Relaxed structures: Ga4Al3PAs6

In Ga4Al3PAs6 at 1.5 GPa, every P atom was replaced by N or Sb. Each began in the structure of Ga4Al3PAs6, and the atoms and the lattice relaxed at 1.5 GPa within its symmetry.

Ga4Al3NAs6 (R3m), at 1.5 GPa, relaxed in PBEsol (VASP):
{"group": "R3m", "cell": {"a": 3.889, "c": 66.369}, "sites": [["Al", "3a", 0, 0, 0.2898], ["Al", "3a", 0, 0, 0.5733], ["Al", "3a", 0, 0, 0.7078], ["As", "3a", 0, 0, 0.1042], ["As", "3a", 0, 0, 0.2531], ["As", "3a", 0, 0, 0.3881], ["As", "3a", 0, 0, 0.5365], ["As", "3a", 0, 0, 0.8203], ["As", "3a", 0, 0, 0.9693], ["Ga", "3a", 0, 0, 0.0059], ["Ga", "3a", 0, 0, 0.1407], ["Ga", "3a", 0, 0, 0.4245], ["Ga", "3a", 0, 0, 0.8569], ["N", "3a", 0, 0, 0.6797]]}

Ga4Al3SbAs6 (R3m), at 1.5 GPa, relaxed in PBEsol (VASP):
{"group": "R3m", "cell": {"a": 4.029, "c": 69.098}, "sites": [["Al", "3a", 0, 0, 0.2831], ["Al", "3a", 0, 0, 0.4294], ["Al", "3a", 0, 0, 0.7159], ["As", "3a", 0, 0, 0.0379], ["As", "3a", 0, 0, 0.1782], ["As", "3a", 0, 0, 0.4648], ["As", "3a", 0, 0, 0.605], ["As", "3a", 0, 0, 0.7513], ["As", "3a", 0, 0, 0.8915], ["Ga", "3a", 0, 0, 0.0028], ["Ga", "3a", 0, 0, 0.1429], ["Ga", "3a", 0, 0, 0.5696], ["Ga", "3a", 0, 0, 0.8562], ["Sb", "3a", 0, 0, 0.3213]]}
